Relaxed structures: MgPbO2

A uniaxial stress strained MgPbO2 along [001]. Positive strain is tensile. Indices refer to the conventional cell of the ordered crystal (P4/nmm). The atoms and the rest of the lattice relaxed, so that the only stress is the imposed one.

MgPbO2 (P4/nmm), -1.6% uniaxial strain along [001], relaxed in PBEsol (VASP):
{"group": "P4/nmm", "origin": 2, "cell": {"a": 3.981, "c": 8.958}, "sites": [["Mg", "2c", 0.25, 0.25, 0.9945], ["O", "2a", 0.25, 0.75, 0], ["O", "2b", 0.25, 0.75, 0.5], ["Pb", "2c", 0.25, 0.25, 0.6327]]}

MgPbO2 (P4/nmm), -0.8% uniaxial strain along [001], relaxed in PBEsol (VASP):
{"group": "P4/nmm", "origin": 2, "cell": {"a": 3.98, "c": 9.031}, "sites": [["Mg", "2c", 0.25, 0.25, 0.9937], ["O", "2a", 0.25, 0.75, 0], ["O", "2b", 0.25, 0.75, 0.5], ["Pb", "2c", 0.25, 0.25, 0.6318]]}

MgPbO2 (P4/nmm), +0.8% uniaxial strain along [001], relaxed in PBEsol (VASP):
{"group": "P4/nmm", "origin": 2, "cell": {"a": 3.977, "c": 9.176}, "sites": [["Mg", "2c", 0.25, 0.25, 0.9926], ["O", "2a", 0.25, 0.75, 0], ["O", "2b", 0.25, 0.75, 0.5], ["Pb", "2c", 0.25, 0.25, 0.6301]]}

MgPbO2 (P4/nmm), +1.6% uniaxial strain along [001], relaxed in PBEsol (VASP):
{"group": "P4/nmm", "origin": 2, "cell": {"a": 3.976, "c": 9.249}, "sites": [["Mg", "2c", 0.25, 0.25, 0.9922], ["O", "2a", 0.25, 0.75, 0], ["O", "2b", 0.25, 0.75, 0.5], ["Pb", "2c", 0.25, 0.25, 0.6292]]}

MgPbO2 (P4/nmm), +1.6% uniaxial strain along [001], other dimensions held, relaxed in PBEsol (VASP):
{"group": "P4/nmm", "origin": 2, "cell": {"a": 3.979, "c": 9.249}, "sites": [["Mg", "2c", 0.25, 0.25, 0.9923], ["O", "2a", 0.25, 0.75, 0], ["O", "2b", 0.25, 0.75, 0.5], ["Pb", "2c", 0.25, 0.25, 0.6291]]}
